Relaxed structures: SrMg2As2O8

In SrMg2As2O8, a fraction x of the Mg atoms was replaced by Cd. Every composition used one cell of 13 atoms with 2 of these sites, and the atoms and the lattice relaxed.

SrMgCdAs2O8 (R3), relaxed in PBEsol:
{"group": "R3", "cell": {"a": 5.163, "c": 21.194}, "sites": [["As", "3a", 0, 0, 0.415], ["As", "3a", 0, 0, 0.5848], ["Cd", "3a", 0, 0, 0.1827], ["Mg", "3a", 0, 0, 0.8212], ["O", "3a", 0, 0, 0.3363], ["O", "3a", 0, 0, 0.663], ["O", "9b", 0.024, 0.6806, 0.1076], ["O", "9b", 0.0658, 0.3422, 0.5581], ["Sr", "3a", 0, 0, 0.0002]]}

SrMgCdAs2O8 (R3), relaxed in r2SCAN+D3(BJ):
{"group": "R3", "cell": {"a": 5.152, "c": 20.98}, "sites": [["As", "3a", 0, 0, 0.4147], ["As", "3a", 0, 0, 0.5856], ["Cd", "3a", 0, 0, 0.8163], ["Mg", "3a", 0, 0, 0.1791], ["O", "3a", 0, 0, 0.3363], ["O", "3a", 0, 0, 0.6647], ["O", "9b", 0.0069, 0.4014, 0.7753], ["O", "9b", 0.0124, 0.653, 0.2259], ["Sr", "3a", 0, 0, 0.9996]]}

SrCd2As2O8 (R-3), relaxed in PBEsol:
{"group": "R-3", "cell": {"a": 5.353, "c": 19.958}, "sites": [["As", "6c", 0, 0, 0.4102], ["Cd", "6c", 0, 0, 0.1974], ["O", "6c", 0, 0, 0.3264], ["O", "18f", 0.0001, 0.5963, 0.2286], ["Sr", "3a", 0, 0, 0]]}

SrCd2As2O8 (R-3), relaxed in r2SCAN+D3(BJ):
{"group": "R-3", "cell": {"a": 5.356, "c": 19.739}, "sites": [["As", "6c", 0, 0, 0.4098], ["Cd", "6c", 0, 0, 0.1982], ["O", "6c", 0, 0, 0.3255], ["O", "18f", 0.0025, 0.5933, 0.2287], ["Sr", "3a", 0, 0, 0]]}
